Relaxed structures from a DFT study of interstitial B in Bi2Te3 (R-3m)

They can include metastable forms and reference structures, such as a clean host or a free molecule. Learned potentials proposed many of the starting structures, and made any amorphous part.

A periodic cell (1 B, 38 Bi and 57 Te atoms, charge +3), relaxed in r2SCAN+rVV10:
96
Lattice="-4.3949 10.1496 -10.4599 -15.3822 3.8061 0 -4.3949 12.687 10.4599" pbc="T T T"
Bi -17.608 12.691 -8.47
Bi -13.242 12.642 -8.434
Bi -8.756 12.625 -8.436
Te -4.395 7.606 -6.77
Te -15.417 11.4 -6.752
Te -6.558 11.384 -6.755
Te -17.589 15.203 -6.76
Te -13.177 15.191 -6.783
Te -8.8 15.175 -6.782
Te -10.978 11.428 -6.737
Te -10.982 6.355 -3.757
Te -6.608 6.363 -3.772
Te -17.567 10.177 -3.756
Te -13.179 10.176 -3.758
Te -8.795 10.163 -3.766
Te -6.595 13.945 -3.762
Te -15.388 13.966 -3.755
Te -11.003 13.969 -3.759
Te -13.212 17.731 -3.771
Te -8.77 17.747 -3.766
Te -17.614 17.788 -3.757
Te -4.394 10.158 -3.747
Bi -8.785 5.081 -2.085
Bi -4.386 5.118 -2.104
Bi -10.968 8.884 -2.069
Bi -6.593 8.898 -2.069
Bi -13.183 12.693 -2.076
Bi -8.797 12.69 -2.075
Bi -15.456 16.515 -2.139
Bi -10.962 16.513 -2.08
Bi -6.577 16.476 -2.073
Bi -17.616 20.333 -2.053
Bi -13.174 20.274 -2.11
Bi -13.161 5.097 -2.036
Bi -15.339 8.929 -2.035
Bi -17.573 12.683 -2.043
Bi -19.821 16.473 -2.046
Bi -8.603 20.236 -1.999
Te -11.018 19.045 -0.062
Te -13.182 22.811 -0.057
Te -10.982 3.8 -0.029
Te -6.584 3.823 0.025
Te -2.204 3.834 -0.034
Te -13.179 7.618 -0.025
Te -8.793 7.613 -0.016
Te -4.401 7.609 -0.02
Te -15.386 11.44 -0.005
Te -10.999 11.422 -0.016
Te -6.617 11.42 -0.048
Te -17.59 15.234 0.013
Te -13.174 15.231 0.043
Te -8.815 15.229 -0.041
Te -19.777 19.023 0
Te -15.362 19.035 -0.002
Te -21.965 22.823 -0.05
Te -17.563 22.835 -0.016
Bi -6.614 6.129 1.868
Bi -8.892 10.096 1.924
Bi -4.405 10.118 1.885
Bi -11.174 14.021 1.87
Bi -6.64 14.018 1.895
Bi -17.391 17.867 1.873
Bi -15.38 6.323 1.99
Bi -11.013 6.32 2.006
Bi -13.235 10.14 2.014
Bi -15.433 13.944 2.046
Bi -8.816 17.769 1.991
Bi -19.751 21.538 2.038
Bi -15.343 21.64 2.016
Bi -10.977 21.556 1.991
Bi -17.595 10.175 2.057
Bi -13.135 17.811 2.07
Te -15.392 8.849 3.709
Te -11.011 8.858 3.694
Te -17.626 12.685 3.714
Te -13.195 12.691 3.697
Te -15.382 16.522 3.702
Te -10.973 16.475 3.703
Te -6.613 16.497 3.667
Te -17.549 20.298 3.689
Te -13.167 20.335 3.729
Te -6.623 9.22 3.839
Te -8.534 12.519 3.817
Te -4.699 12.53 3.782
B -6.611 11.421 4.481
Te -15.376 11.432 6.705
Te -11.025 11.413 6.68
Te -17.536 15.236 6.712
Te -13.167 15.24 6.7
Te -8.796 15.262 6.708
Te -19.759 19.091 6.718
Te -6.54 11.472 6.774
Bi -10.959 13.886 8.353
Bi -15.329 13.986 8.415
Bi -6.552 14.17 8.477
Te -4.406 12.676 10.405

A periodic cell (1 B, 38 Bi and 57 Te atoms, charge -1), relaxed in r2SCAN+rVV10:
96
Lattice="-4.3949 10.1496 -10.4599 -15.3822 3.8061 0 -4.3949 12.687 10.4599" pbc="T T T"
Te -4.406 10.142 -10.441
Bi -13.191 12.563 -8.519
Bi -8.816 12.638 -8.502
Bi -17.605 12.682 -8.429
Te -13.152 15.144 -6.868
Te -8.803 15.219 -6.77
Te -17.562 15.252 -6.764
Te -4.388 7.617 -6.708
Te -15.378 11.424 -6.742
Te -10.999 11.443 -6.729
Te -6.599 11.454 -6.737
Te -13.498 17.585 -4.971
Te -17.591 10.189 -3.763
Te -4.401 10.226 -3.78
Te -11.002 6.355 -3.726
Te -6.596 6.36 -3.743
Te -13.192 10.192 -3.739
Te -8.799 10.217 -3.74
Te -6.584 14.015 -3.732
Te -15.321 14.118 -3.71
Te -11.032 14.071 -3.725
Te -17.427 17.744 -3.701
Te -8.876 17.777 -3.702
B -13.227 17.667 -2.879
Bi -15.395 8.908 -2.069
Bi -6.561 8.929 -2.064
Bi -13.174 12.736 -2.062
Bi -17.538 12.784 -2.098
Bi -8.803 12.774 -2.056
Bi -19.704 16.547 -2.054
Bi -13.143 19.987 -2.053
Bi -17.54 20.257 -2.066
Bi -13.19 5.078 -2.036
Bi -8.775 5.075 -2.045
Bi -4.379 5.089 -2.05
Bi -10.967 8.917 -2.04
Bi -6.637 16.504 -1.992
Bi -11.171 16.662 -2.015
Bi -8.794 20.289 -2.015
Bi -15.172 16.596 -1.84
Te -8.782 7.621 -0.059
Te -4.372 7.622 -0.082
Te -15.461 11.463 -0.075
Te -6.58 11.457 -0.063
Te -10.995 3.805 -0.014
Te -6.589 3.783 -0.047
Te -2.201 3.787 -0.036
Te -13.206 7.623 -0.05
Te -10.977 11.451 -0.028
Te -17.611 15.23 0.025
Te -19.792 19.039 0.02
Te -21.983 22.831 0.039
Te -17.583 22.787 0.004
Te -13.19 22.797 0.03
Te -13.16 15.168 0.134
Te -8.795 15.227 0.062
Te -10.988 19.034 0.105
Te -15.419 19.069 0.128
Bi -11.017 6.352 1.943
Bi -13.287 10.234 1.893
Bi -15.399 6.346 2.005
Bi -6.544 6.371 1.961
Bi -17.615 10.149 2.027
Bi -8.755 10.17 1.961
Bi -4.401 10.167 1.975
Bi -15.452 13.959 2.036
Bi -6.623 13.955 1.996
Bi -10.975 13.921 2.091
Bi -17.643 17.719 2.065
Bi -13.219 17.727 2.091
Bi -8.798 17.729 2.073
Bi -19.806 21.544 2.055
Bi -15.394 21.557 2.089
Bi -11.009 21.576 2.068
Te -11.105 8.991 3.557
Te -15.375 8.895 3.679
Te -6.601 8.865 3.699
Te -8.753 12.63 3.746
Te -17.63 12.652 3.739
Te -13.231 12.654 3.716
Te -19.821 16.439 3.76
Te -15.425 16.454 3.776
Te -10.981 16.46 3.782
Te -6.583 16.455 3.762
Te -17.596 20.276 3.76
Te -13.189 20.292 3.775
Te -10.94 11.327 6.74
Te -17.598 15.2 6.745
Te -8.794 15.19 6.737
Te -19.81 19.014 6.742
Te -6.632 11.316 6.762
Te -15.399 11.393 6.76
Te -13.184 15.186 6.752
Bi -15.376 13.934 8.436
Bi -10.946 13.891 8.435
Bi -6.615 13.906 8.451

A periodic cell (1 B, 38 Bi and 57 Te atoms, charge -3), relaxed in r2SCAN+rVV10:
96
Lattice="-4.3949 10.1496 -10.4599 -15.3822 3.8061 0 -4.3949 12.687 10.4599" pbc="T T T"
Bi -17.675 12.98 -8.598
Bi -8.756 12.637 -8.524
Bi -13.17 12.59 -8.211
Te -4.424 7.729 -6.869
Te -6.497 11.321 -6.89
Te -8.725 15.109 -6.76
Te -10.815 11.346 -6.675
Te -15.279 11.38 -6.571
Te -13.046 15.222 -6.646
Te -17.399 15.297 -6.608
Te -8.832 17.496 -3.894
Te -11.016 6.384 -3.684
Te -6.491 6.441 -3.704
Te -17.496 10.131 -3.669
Te -13.137 10.122 -3.692
Te -8.649 10.189 -3.702
Te -4.294 10.191 -3.683
Te -15.325 13.94 -3.691
Te -10.981 13.858 -3.714
Te -6.547 13.959 -3.69
Te -13.21 17.737 -3.744
Te -17.573 17.831 -3.7
Bi -8.841 20.191 -2.284
Bi -8.808 5.184 -2.08
Bi -10.904 8.86 -2.063
Bi -10.995 16.45 -2.071
Bi -13.233 20.303 -2.054
Bi -4.381 5.07 -1.982
Bi -15.314 8.871 -1.953
Bi -6.484 8.91 -1.974
Bi -13.136 12.649 -1.981
Bi -17.511 12.678 -1.99
Bi -8.762 12.669 -1.969
Bi -15.375 16.497 -2.008
Bi -6.627 16.526 -2.045
Bi -19.733 16.551 -1.985
Bi -17.605 20.36 -1.975
Bi -13.192 5.085 -1.312
Te -9.644 22.351 -0.322
Te -2.116 3.705 -0.02
Te -6.558 3.821 -0.006
Te -4.315 7.609 0.038
Te -8.688 7.677 0.042
Te -17.563 15.215 0.028
Te -13.228 15.203 0.001
Te -8.788 15.264 -0.009
Te -11.126 18.889 -0.035
Te -15.45 19.025 -0.009
Te -19.814 19.081 0.005
Te -13.38 22.779 -0.036
Te -22.103 22.948 -0.042
Te -10.697 3.869 0.144
Te -15.335 11.409 0.084
Te -10.93 11.462 0.053
Te -6.552 11.471 0.052
Te -17.599 22.863 0.079
Te -12.989 7.855 0.156
B -14.525 4.31 0.495
Bi -15.167 6.115 1.887
Bi -6.533 6.307 2.006
Bi -4.408 10.125 2.047
Bi -8.783 10.185 2.041
Bi -11.02 13.99 2.014
Bi -6.631 14.009 2.041
Bi -17.67 17.765 2.039
Bi -8.848 17.826 1.999
Bi -17.469 10.087 2.123
Bi -15.407 13.964 2.082
Bi -13.278 17.748 2.051
Bi -11.245 21.423 2.131
Bi -15.443 21.522 2.099
Bi -19.849 21.69 2.087
Bi -10.872 6.391 2.169
Bi -13.225 10.202 2.268
Te -6.568 8.847 3.733
Te -8.815 12.751 3.734
Te -19.829 16.495 3.738
Te -11.035 16.557 3.708
Te -6.655 16.556 3.741
Te -17.727 20.277 3.747
Te -10.899 8.947 3.84
Te -17.596 12.675 3.761
Te -13.145 12.86 3.825
Te -15.506 16.473 3.764
Te -15.328 9.005 3.909
Te -13.409 20.14 3.927
Te -6.744 11.393 6.581
Te -9.049 15.376 6.606
Te -11.052 11.465 6.74
Te -15.407 11.546 6.787
Te -13.292 15.311 6.759
Te -17.621 15.447 7.003
Te -19.616 18.937 6.985
Bi -6.716 14.029 8.213
Bi -11.039 14.032 8.422
Bi -15.407 14.013 8.535

A periodic cell (1 B, 38 Bi and 57 Te atoms, charge -2, atomic moments summing to 0.7 μB), relaxed in r2SCAN+rVV10:
96
Lattice="-4.3949 10.1496 -10.4599 -15.3822 3.8061 0 -4.3949 12.687 10.4599" pbc="T T T"
Bi -17.537 12.749 -8.446
Bi -8.787 12.725 -8.432
Bi -13.209 12.769 -8.42
Te -17.518 15.334 -6.773
Te -4.341 7.637 -6.732
Te -15.368 11.461 -6.722
Te -10.977 11.473 -6.737
Te -6.552 11.46 -6.746
Te -13.225 15.346 -6.742
Te -8.748 15.266 -6.741
Te -10.956 6.332 -3.795
Te -6.545 6.362 -3.762
Te -17.587 10.179 -3.773
Te -13.177 10.182 -3.801
Te -8.722 10.202 -3.788
Te -4.325 10.217 -3.772
Te -15.408 14.027 -3.752
Te -10.939 14.005 -3.716
Te -6.518 13.994 -3.742
Te -8.791 17.739 -3.678
Te -17.553 17.803 -3.703
Te -13.061 17.685 -3.552
Bi -13.135 5.059 -2.08
Bi -8.746 5.079 -2.09
Bi -15.347 8.907 -2.083
Bi -10.928 8.906 -2.107
Bi -6.497 8.935 -2.079
Bi -13.182 12.713 -2.095
Bi -8.702 12.698 -2.051
Bi -4.344 5.089 -2.047
Bi -17.528 12.677 -2.003
Bi -19.745 16.476 -1.967
Bi -15.408 16.478 -1.964
Bi -6.547 16.493 -2.019
Bi -8.757 20.295 -2.007
Bi -10.897 16.431 -1.893
Bi -17.615 20.292 -1.949
Bi -13.152 20.306 -1.923
Te -13.182 7.591 -0.161
Te -8.731 7.575 -0.156
Te -10.999 11.473 -0.16
Te -10.966 3.814 -0.06
Te -15.367 11.402 -0.089
Te -2.17 3.811 -0.044
Te -4.368 7.608 -0.021
Te -6.559 11.412 -0.018
Te -13.188 15.184 0.037
Te -21.963 22.844 0.049
Te -6.576 3.901 0.05
Te -17.584 15.18 0.07
Te -8.705 15.172 0.099
Te -19.796 19.011 0.104
Te -15.378 19.026 0.083
Te -10.954 19.026 0.074
Te -17.582 22.865 0.085
Te -13.154 22.856 0.051
Bi -9.008 10.027 1.855
Bi -15.351 6.354 2.014
Bi -10.993 6.651 2
Bi -12.933 9.964 1.985
Bi -17.51 10.137 1.998
Bi -6.608 6.378 2.07
Bi -4.487 10.094 2.063
Bi -15.355 13.847 2.059
Bi -6.661 13.847 2.102
Bi -10.992 13.902 2.074
Bi -17.615 17.694 2.085
Bi -13.194 17.72 2.05
Bi -8.768 17.732 2.079
Bi -19.794 21.543 2.076
Bi -15.388 21.57 2.062
Bi -10.961 21.569 2.052
B -10.933 8.911 2.833
Te -15.266 8.865 3.683
Te -6.754 8.912 3.722
Te -13.131 12.534 3.716
Te -8.87 12.497 3.731
Te -17.58 12.62 3.734
Te -15.359 16.399 3.749
Te -13.153 20.29 3.74
Te -19.777 16.409 3.798
Te -10.969 16.44 3.757
Te -6.58 16.438 3.787
Te -17.566 20.278 3.765
Te -10.714 9.04 4.957
Te -17.561 15.158 6.724
Te -13.154 15.163 6.747
Te -19.774 19.009 6.696
Te -15.36 11.41 6.771
Te -6.608 11.392 6.772
Te -8.8 15.203 6.751
Te -10.995 11.541 6.908
Bi -6.553 13.963 8.428
Bi -15.348 14.007 8.511
Bi -10.969 14.047 8.556
Te -19.749 16.493 10.435

A periodic cell (38 Bi and 57 Te atoms), relaxed in r2SCAN+rVV10:
95
Lattice="-4.3949 10.1496 -10.4599 -15.3822 3.8061 0 -4.3949 12.687 10.4599" pbc="T T T"
Te -4.396 10.148 -10.458
Bi -17.596 12.68 -8.437
Bi -13.202 12.683 -8.437
Bi -8.811 12.683 -8.444
Te -4.394 7.607 -6.73
Te -15.383 11.42 -6.734
Te -10.991 11.427 -6.734
Te -6.592 11.424 -6.74
Te -17.579 15.223 -6.746
Te -13.189 15.222 -6.747
Te -8.796 15.223 -6.749
Te -10.99 6.347 -3.731
Te -6.592 6.355 -3.732
Te -17.585 10.169 -3.729
Te -13.186 10.173 -3.73
Te -8.787 10.174 -3.725
Te -4.387 10.176 -3.725
Te -15.377 13.983 -3.718
Te -10.982 13.982 -3.714
Te -6.583 13.971 -3.712
Te -17.58 17.778 -3.704
Te -13.182 17.775 -3.707
Te -8.789 17.768 -3.707
Bi -13.172 5.08 -2.031
Bi -8.775 5.083 -2.038
Bi -4.382 5.084 -2.03
Bi -15.369 8.898 -2.034
Bi -10.972 8.892 -2.034
Bi -6.574 8.897 -2.036
Bi -17.564 12.703 -2.026
Bi -13.167 12.704 -2.027
Bi -8.771 12.706 -2.022
Bi -19.759 16.505 -2.009
Bi -15.369 16.509 -2.009
Bi -10.975 16.509 -2.003
Bi -6.579 16.505 -2.011
Bi -17.572 20.308 -1.993
Bi -13.177 20.306 -2.006
Bi -8.777 20.305 -2.011
Te -10.992 3.806 -0.006
Te -6.595 3.807 -0.01
Te -2.201 3.809 -0.01
Te -13.187 7.61 -0.019
Te -8.79 7.613 -0.016
Te -4.394 7.616 -0.014
Te -15.385 11.422 -0.008
Te -10.989 11.413 -0.007
Te -6.595 11.418 0.005
Te -17.583 15.224 0.01
Te -13.186 15.227 0.012
Te -8.79 15.223 0.014
Te -19.786 19.026 0.025
Te -15.385 19.031 0.026
Te -10.989 19.031 0.022
Te -21.974 22.835 0.014
Te -17.58 22.84 0.016
Te -13.183 22.839 0.01
Bi -15.398 6.335 2.02
Bi -11.004 6.338 2.008
Bi -6.612 6.335 2.014
Bi -17.599 10.14 2.009
Bi -13.207 10.134 2.008
Bi -8.809 10.135 2.013
Bi -4.414 10.131 2.027
Bi -15.401 13.94 2.036
Bi -11.005 13.94 2.024
Bi -6.614 13.941 2.045
Bi -17.602 17.748 2.045
Bi -13.204 17.749 2.041
Bi -8.807 17.747 2.038
Bi -19.794 21.558 2.042
Bi -15.396 21.562 2.043
Bi -11.002 21.563 2.038
Te -15.391 8.874 3.712
Te -10.998 8.868 3.714
Te -6.598 8.864 3.714
Te -17.582 12.668 3.726
Te -13.193 12.66 3.718
Te -8.798 12.665 3.724
Te -19.786 16.469 3.737
Te -15.385 16.471 3.738
Te -10.99 16.47 3.73
Te -6.593 16.484 3.743
Te -17.58 20.29 3.739
Te -13.184 20.294 3.741
Te -6.597 11.414 6.75
Te -17.582 15.217 6.743
Te -13.186 15.219 6.741
Te -8.794 15.225 6.741
Te -19.779 19.038 6.734
Te -15.378 11.421 6.754
Te -10.996 11.415 6.757
Bi -15.369 13.963 8.448
Bi -10.974 13.957 8.444
Bi -6.577 13.961 8.436

A periodic cell (1 B, 38 Bi and 57 Te atoms, charge +2, atomic moments summing to 0.7 μB), relaxed in r2SCAN+rVV10:
96
Lattice="-4.3949 10.1496 -10.4599 -15.3822 3.8061 0 -4.3949 12.687 10.4599" pbc="T T T"
Bi -13.229 12.642 -8.41
Bi -8.757 12.629 -8.403
Bi -17.595 12.687 -8.445
Te -4.382 7.605 -6.744
Te -15.402 11.398 -6.725
Te -10.977 11.408 -6.723
Te -6.553 11.386 -6.723
Te -17.578 15.206 -6.732
Te -13.173 15.198 -6.748
Te -8.791 15.199 -6.75
Te -6.591 6.362 -3.751
Te -8.785 10.16 -3.75
Te -17.584 17.789 -3.755
Te -8.753 17.757 -3.751
Te -10.98 6.357 -3.746
Te -17.551 10.189 -3.734
Te -13.168 10.177 -3.732
Te -4.379 10.166 -3.733
Te -15.372 13.967 -3.738
Te -10.986 13.976 -3.738
Te -6.577 13.955 -3.742
Te -13.184 17.774 -3.729
Bi -8.782 5.086 -2.07
Bi -4.36 5.126 -2.072
Bi -6.576 8.903 -2.052
Bi -13.171 12.697 -2.057
Bi -8.776 12.696 -2.057
Bi -15.425 16.527 -2.114
Bi -10.949 16.525 -2.058
Bi -13.158 5.091 -2.015
Bi -15.339 8.922 -2.015
Bi -10.961 8.884 -2.046
Bi -17.564 12.707 -2.013
Bi -19.784 16.49 -2.027
Bi -6.556 16.486 -2.042
Bi -17.593 20.327 -2.039
Bi -8.658 20.262 -2.015
Bi -13.306 20.207 -1.899
Te -10.969 3.807 -0.003
Te -2.19 3.812 -0.015
Te -13.169 7.62 0.003
Te -8.784 7.616 0
Te -4.388 7.622 0.002
Te -15.377 11.439 0.012
Te -10.983 11.423 0.001
Te -6.589 11.428 -0.037
Te -17.555 15.249 0.011
Te -8.789 15.229 -0.017
Te -19.749 19.035 -0.003
Te -15.416 19 0.029
Te -10.98 19.038 -0.017
Te -21.973 22.842 -0.035
Te -17.552 22.849 -0.007
Te -13.164 22.854 -0.008
Te -6.579 3.846 0.062
Te -13.151 15.225 0.062
Bi -6.606 6.15 1.916
Bi -8.866 10.108 1.93
Bi -4.382 10.145 1.92
Bi -11.141 14.027 1.905
Bi -6.6 14.007 1.93
Bi -15.378 6.326 2.02
Bi -11.008 6.325 2.028
Bi -13.222 10.145 2.033
Bi -8.804 17.764 2.016
Bi -19.751 21.548 2.042
Bi -15.367 21.595 2.029
Bi -10.975 21.553 2.015
Bi -17.589 10.173 2.06
Bi -15.424 13.957 2.062
Bi -17.559 17.777 2.077
Bi -13.186 17.805 2.073
Te -15.383 8.862 3.73
Te -10.988 8.873 3.71
Te -17.609 12.692 3.732
Te -13.183 12.701 3.715
Te -15.374 16.502 3.748
Te -10.985 16.486 3.711
Te -6.585 16.491 3.694
Te -17.565 20.317 3.729
Te -13.172 20.325 3.743
Te -6.601 9.205 3.83
Te -8.526 12.534 3.818
Te -4.68 12.528 3.836
B -6.614 11.41 4.537
Te -15.365 11.439 6.716
Te -10.985 11.425 6.724
Te -17.539 15.245 6.724
Te -13.155 15.24 6.722
Te -8.776 15.281 6.721
Te -19.744 19.082 6.735
Te -6.649 11.411 6.816
Bi -10.938 13.901 8.376
Bi -15.335 13.984 8.426
Bi -6.548 14.108 8.456
Te -19.775 16.491 10.436

A periodic cell (1 B, 38 Bi and 57 Te atoms, charge +3), relaxed in r2SCAN+rVV10:
96
Lattice="-4.3949 10.1496 -10.4599 -15.3822 3.8061 0 -4.3949 12.687 10.4599" pbc="T T T"
Bi -8.751 12.646 -8.409
Bi -17.592 12.693 -8.446
Bi -13.228 12.652 -8.414
Te -4.395 7.617 -6.724
Te -15.41 11.415 -6.705
Te -10.98 11.439 -6.698
Te -6.568 11.4 -6.71
Te -17.586 15.214 -6.721
Te -13.184 15.209 -6.741
Te -8.805 15.204 -6.735
Te -10.987 6.348 -3.796
Te -6.601 6.352 -3.809
Te -4.395 10.143 -3.79
Te -17.57 10.163 -3.792
Te -13.178 10.165 -3.799
Te -8.789 10.152 -3.803
Te -6.598 13.931 -3.807
Te -15.391 13.954 -3.799
Te -10.997 13.955 -3.797
Te -13.205 17.742 -3.807
Te -8.772 17.738 -3.796
Te -17.612 17.771 -3.809
Bi -15.459 16.508 -2.166
Bi -13.175 5.088 -2.056
Bi -8.799 5.074 -2.108
Bi -4.399 5.108 -2.12
Bi -15.35 8.923 -2.054
Bi -10.983 8.88 -2.091
Bi -6.602 8.889 -2.088
Bi -17.586 12.676 -2.068
Bi -13.195 12.686 -2.093
Bi -8.806 12.681 -2.094
Bi -19.825 16.467 -2.071
Bi -10.972 16.503 -2.096
Bi -6.582 16.465 -2.095
Bi -17.623 20.325 -2.081
Bi -13.183 20.275 -2.11
Bi -8.61 20.222 -1.997
Te -10.983 3.802 -0.03
Te -6.592 3.82 0.021
Te -2.202 3.836 -0.029
Te -13.181 7.617 -0.026
Te -8.795 7.608 -0.02
Te -4.398 7.614 -0.018
Te -15.388 11.441 -0.007
Te -11.005 11.423 -0.02
Te -6.607 11.42 -0.048
Te -17.577 15.234 -0.005
Te -13.179 15.233 0.039
Te -8.806 15.226 -0.037
Te -19.775 19.03 -0.012
Te -15.384 19.023 0.016
Te -11.011 19.037 -0.05
Te -21.954 22.818 -0.046
Te -17.564 22.835 -0.022
Te -13.191 22.829 -0.045
Bi -6.605 6.143 1.882
Bi -8.884 10.103 1.916
Bi -4.38 10.13 1.895
Bi -11.166 14.033 1.874
Bi -6.618 14.024 1.912
Bi -17.411 17.852 1.893
Bi -15.371 6.334 2.017
Bi -11.005 6.324 2.018
Bi -13.225 10.147 2.026
Bi -8.796 17.776 2.018
Bi -15.34 21.637 2.041
Bi -10.967 21.568 2.014
Bi -17.582 10.186 2.075
Bi -15.422 13.958 2.055
Bi -13.131 17.817 2.085
Bi -19.735 21.551 2.065
Te -11.007 8.871 3.721
Te -13.198 12.706 3.731
Te -15.386 16.533 3.734
Te -10.973 16.486 3.737
Te -6.605 16.503 3.716
Te -17.551 20.297 3.733
Te -15.392 8.87 3.751
Te -6.617 9.204 3.836
Te -8.538 12.532 3.834
Te -4.704 12.53 3.839
Te -17.62 12.703 3.75
Te -13.166 20.346 3.768
B -6.628 11.408 4.491
Te -11.008 11.393 6.64
Te -15.379 11.421 6.66
Te -17.547 15.224 6.675
Te -13.169 15.231 6.658
Te -8.791 15.247 6.671
Te -19.76 19.079 6.679
Te -6.542 11.46 6.781
Bi -10.972 13.884 8.336
Bi -15.342 13.976 8.393
Bi -6.562 14.163 8.468
Te -4.401 12.682 10.412

A periodic cell (1 B, 38 Bi and 57 Te atoms, charge +1), relaxed in r2SCAN+rVV10:
96
Lattice="-4.3949 10.1496 -10.4599 -15.3822 3.8061 0 -4.3949 12.687 10.4599" pbc="T T T"
Bi -8.826 12.647 -8.401
Bi -17.548 12.666 -8.415
Bi -13.188 12.689 -8.443
Bi -19.797 16.479 -7.016
Te -4.391 7.613 -6.715
Te -15.358 11.371 -6.73
Te -11.044 11.406 -6.72
Te -13.124 15.23 -6.717
Te -8.757 15.219 -6.695
Te -17.203 15.007 -6.559
Te -7.004 11.155 -6.536
Te -17.555 10.152 -3.762
Te -6.585 13.955 -3.758
Te -17.567 17.755 -3.768
Te -13.171 17.762 -3.767
Te -10.984 6.335 -3.723
Te -6.556 6.325 -3.718
Te -13.169 10.121 -3.715
Te -8.891 10.067 -3.655
Te -4.394 10.14 -3.747
Te -15.3 13.91 -3.715
Te -10.967 13.946 -3.749
Te -8.773 17.804 -3.745
Bi -13.177 5.073 -2.06
Bi -4.393 5.086 -2.092
Bi -15.377 8.896 -2.058
Bi -15.361 16.482 -2.051
Bi -17.573 20.304 -2.05
Bi -8.786 20.284 -2.098
Bi -8.78 5.055 -1.988
Bi -11.002 8.849 -1.977
Bi -6.568 8.883 -1.972
Bi -17.552 12.699 -2.028
Bi -13.139 12.679 -1.993
Bi -8.787 12.699 -2.014
Bi -19.768 16.494 -2.046
Bi -10.992 16.49 -2.035
Bi -6.56 16.5 -2.018
Bi -13.197 20.29 -2.042
Te -10.995 3.847 0.004
Te -6.567 3.815 -0.005
Te -8.76 7.613 0.025
Te -4.367 7.613 -0.023
Te -15.368 11.422 -0.001
Te -10.936 11.413 0.023
Te -6.585 11.421 -0.011
Te -17.562 15.229 -0.02
Te -13.162 15.216 -0.025
Te -8.764 15.231 -0.028
Te -19.767 19.019 -0.03
Te -15.376 19.024 -0.02
Te -10.977 19.028 -0.026
Te -21.982 22.84 -0.016
Te -17.568 22.834 -0.006
Te -13.189 22.831 -0.003
Te -1.907 3.624 0.249
Te -15.395 4.156 0.24
Te -13.506 7.432 0.259
B -15.399 6.334 0.999
Bi -6.543 6.343 2.045
Bi -13.158 10.205 2.046
Bi -4.397 10.168 2.019
Bi -15.378 13.968 2.025
Bi -10.952 13.972 2.032
Bi -6.588 13.963 2.035
Bi -13.186 17.741 2.012
Bi -17.575 17.757 2.033
Bi -8.792 17.774 2.03
Bi -19.779 21.544 2.017
Bi -15.399 21.548 2.026
Bi -11.04 21.531 2.034
Bi -10.936 6.329 2.057
Bi -8.775 10.145 2.059
Bi -17.551 10.189 2.054
Te -17.588 12.74 3.739
Te -13.143 12.741 3.739
Te -19.77 16.499 3.743
Te -15.375 16.501 3.742
Te -10.979 16.503 3.745
Te -6.59 16.497 3.743
Te -13.207 20.238 3.739
Te -17.588 20.289 3.746
Te -10.977 8.888 3.766
Te -6.558 8.887 3.756
Te -8.769 12.703 3.76
Te -15.354 9.318 3.896
Te -10.982 11.426 6.697
Te -6.593 11.432 6.697
Te -17.564 15.241 6.709
Te -13.184 15.236 6.724
Te -8.783 15.218 6.697
Te -19.783 19.036 6.702
Te -15.369 11.499 6.75
Bi -6.609 13.948 8.391
Bi -10.995 13.952 8.425
Bi -15.372 13.981 8.469

A periodic cell (1 B, 38 Bi and 57 Te atoms, charge -1), relaxed in r2SCAN+rVV10:
96
Lattice="-4.3949 10.1496 -10.4599 -15.3822 3.8061 0 -4.3949 12.687 10.4599" pbc="T T T"
Te -4.406 10.146 -10.443
Bi -13.174 12.598 -8.523
Bi -8.791 12.654 -8.471
Bi -6.596 8.902 -8.379
Bi -17.584 12.685 -8.419
Te -13.177 15.1 -6.855
Te -4.383 7.632 -6.675
Te -15.362 11.433 -6.726
Te -11.001 11.458 -6.704
Te -6.592 11.474 -6.696
Te -17.565 15.254 -6.741
Te -8.811 15.251 -6.737
Te -13.319 17.71 -4.93
Te -11.003 6.341 -3.759
Te -6.597 6.347 -3.769
Te -17.586 10.18 -3.793
Te -13.2 10.18 -3.778
Te -8.81 10.209 -3.772
Te -4.415 10.208 -3.808
Te -6.591 13.997 -3.758
Te -15.341 14.085 -3.765
Te -17.46 17.732 -3.75
Te -11.043 14.065 -3.737
Te -8.895 17.755 -3.708
B -13.151 17.758 -2.828
Bi -13.209 5.06 -2.052
Bi -8.792 5.058 -2.063
Bi -4.391 5.074 -2.069
Bi -15.411 8.892 -2.079
Bi -10.99 8.906 -2.06
Bi -6.588 8.92 -2.076
Bi -13.212 12.721 -2.079
Bi -17.555 12.76 -2.099
Bi -8.82 12.759 -2.063
Bi -19.725 16.527 -2.072
Bi -17.579 20.264 -2.066
Bi -6.656 16.495 -2.013
Bi -11.175 16.605 -1.962
Bi -13.185 20.053 -1.959
Bi -8.813 20.276 -2.021
Bi -15.174 16.611 -1.937
Te -6.58 3.772 -0.066
Te -13.203 7.613 -0.052
Te -8.791 7.617 -0.064
Te -4.393 7.618 -0.079
Te -15.47 11.469 -0.088
Te -10.998 3.79 -0.034
Te -2.202 3.79 -0.036
Te -6.595 11.445 -0.044
Te -10.995 11.454 -0.039
Te -17.563 15.255 0.007
Te -19.794 19.023 0.017
Te -17.582 22.746 -0.045
Te -21.976 22.828 0.035
Te -13.185 15.183 0.124
Te -8.774 15.217 0.083
Te -15.426 19.045 0.119
Te -10.968 19.045 0.134
Te -13.192 22.843 0.063
Bi -11.01 6.337 1.939
Bi -13.271 10.218 1.918
Bi -6.565 6.319 1.956
Bi -15.389 6.357 2.02
Bi -17.611 10.154 2.018
Bi -8.801 10.176 1.962
Bi -4.351 10.196 1.96
Bi -6.61 13.966 2.014
Bi -10.966 13.947 2.098
Bi -15.416 13.955 2.078
Bi -17.623 17.748 2.102
Bi -8.774 17.749 2.086
Bi -13.197 17.753 2.106
Bi -19.785 21.556 2.053
Bi -15.381 21.576 2.09
Te -11.126 8.96 3.593
Te -15.389 8.91 3.71
Te -6.596 8.873 3.684
Te -8.766 12.633 3.772
Te -17.622 12.66 3.756
Te -13.207 12.658 3.755
Te -19.799 16.444 3.787
Te -15.411 16.47 3.812
Te -10.978 16.48 3.812
Te -6.566 16.473 3.791
Te -17.595 20.305 3.796
Te -13.193 20.317 3.808
Te -10.94 11.288 6.723
Te -15.414 11.377 6.715
Te -17.602 15.179 6.716
Te -13.181 15.172 6.707
Te -8.796 15.171 6.7
Te -19.815 18.996 6.707
Te -6.645 11.3 6.757
Bi -15.385 13.916 8.419
Bi -10.973 13.863 8.407
Bi -6.628 13.889 8.431
